Relaxed structures: TaNbC2

Films of TaNbC2 with (11-20) faces were cut to different thicknesses. Each has the bulk's composition, and bare surfaces. The in-plane lattice was held at the bulk's, and all atoms relaxed.

The (11-20) surface of TaNbC2 (P-6m2), 3.7 Å film, relaxed in r2SCAN (VASP):
8
Lattice="4.429 0 0 0 6.405 0 0 0 14.8406" pbc="T T F"
C 2.469 0.959 5.974
Ta 0.255 0.85 6.244
C 0.255 5.479 7.164
Nb 2.469 5.521 7.258
Nb 2.469 2.319 7.583
C 0.255 2.277 7.676
Ta 0.255 4.053 8.597
C 2.469 4.162 8.866

The (11-20) surface of TaNbC2 (P-6m2), 5.5 Å film, relaxed in r2SCAN (VASP):
12
Lattice="4.429 0 0 0 6.405 0 0 0 16.6811" pbc="T T F"
C 2.469 1.192 6.28
Ta 0.255 1.019 6.501
C 0.255 5.398 6.655
Nb 2.469 5.559 6.873
Nb 2.469 1.949 8.341
C 0.255 1.955 8.341
C 2.469 4.038 8.341
Ta 0.255 4.153 8.341
Nb 2.469 5.559 9.808
C 0.255 5.398 10.026
Ta 0.255 1.019 10.18
C 2.469 1.192 10.401

The (11-20) surface of TaNbC2 (P-6m2), 7.4 Å film, relaxed in r2SCAN (VASP):
16
Lattice="4.429 0 0 0 6.405 0 0 0 18.5217" pbc="T T F"
C 2.469 1.229 6.227
Ta 0.255 1.083 6.461
C 0.255 5.505 6.764
Nb 2.469 5.576 6.807
C 0.255 1.981 8.326
Nb 2.469 1.986 8.31
C 2.469 4.115 8.321
Ta 0.255 4.146 8.357
Ta 0.255 0.943 10.165
C 2.469 0.912 10.201
C 0.255 5.183 10.196
Nb 2.469 5.188 10.211
Nb 2.469 2.374 11.714
C 0.255 2.302 11.757
Ta 0.255 4.286 12.061
C 2.469 4.431 12.295
